Crystal record: TlPN2 (Fd-3m)

This crystal was built from CsVN2 (Fd-3m) by replacing V by P, then replacing Cs by Tl.

HSE06: hybrid DFT (our DFT code), gave the structure
r2SCAN: meta-GGA DFT (our DFT code), relaxed for itself
PET-MAD-S 1.6: machine-learned potential, relaxed for itself

Computing times, on virtual CPUs of a shared Intel Xeon server
Method | k-points | One run
HSE06 (our DFT code) | 6×6×6 | 62 s on 2 CPUs
HSE06 (VASP) | 3×3×3 | not given
r2SCAN (our DFT code) | 6×6×6 | 25 s on 1 CPU
SCAN (GPAW) | 6×6×6 | not given
DD-PBE0 (VASP) | 3×3×3 | not given
PET-MAD-S 1.6 | n/a | under 1 s on 1 CPU
One run is the wall time to compute the 8-atom cell from scratch, at fixed geometry with those k-points, plus any analysis of its bands, orbitals and charges, which differs between methods. One run of DD-PBE0 (VASP) leaves out the run for its permittivity. Semilocal runs correct the energies, forces and stresses of HSE06 (VASP) for a coarse k-mesh, and a single run's time leaves them out.

A machine-learned potential finds that this structure, once disturbed, distorts and gains at least 12 meV per atom. Spin-orbit coupling is left out of the properties listed below, though the crystal holds Tl. The formation energy's elemental references include orthorhombic P.

The crystal is cubic (Fd-3m). Its primitive cell in extended XYZ format, in Å:
8
Lattice="0 3.7381 3.7381 3.7381 0 3.7381 3.7381 3.7381 0" pbc="T T T"
N 0.935 0.935 0.935
N 0.935 2.804 2.804
N 2.804 2.804 0.935
N 2.804 0.935 2.804
P 0 0 0
P 1.869 1.869 1.869
Tl 5.607 5.607 5.607
Tl 3.738 3.738 3.738

Property | Method and value
Band gap (eV) | HSE06 gives 1.97, r2SCAN gives 1.38
Formation energy (eV/atom) | HSE06 gives −0.054, r2SCAN gives −0.165, PET-MAD-S 1.6 gives −0.183
Volume per atom (Å³) | HSE06 gives 13.06, r2SCAN gives 13.10, PET-MAD-S 1.6 gives 13.16
Bulk modulus (GPa) | PET-MAD-S 1.6 gives 199

In HSE06 the gap is nearly direct; the conduction edge is mainly Tl p. In VASP, HSE06 gives a formation energy of −0.129 eV/atom. Local-orbital PBEsol in the program SIESTA disagrees on the band gap, giving 0.77 eV. PBEsol in the program Quantum ESPRESSO disagrees on the band gap, giving 0.87 eV.

At 0 K, HSE06 finds it unstable, with imaginary vibration at the zone centre (down to 161i cm⁻¹).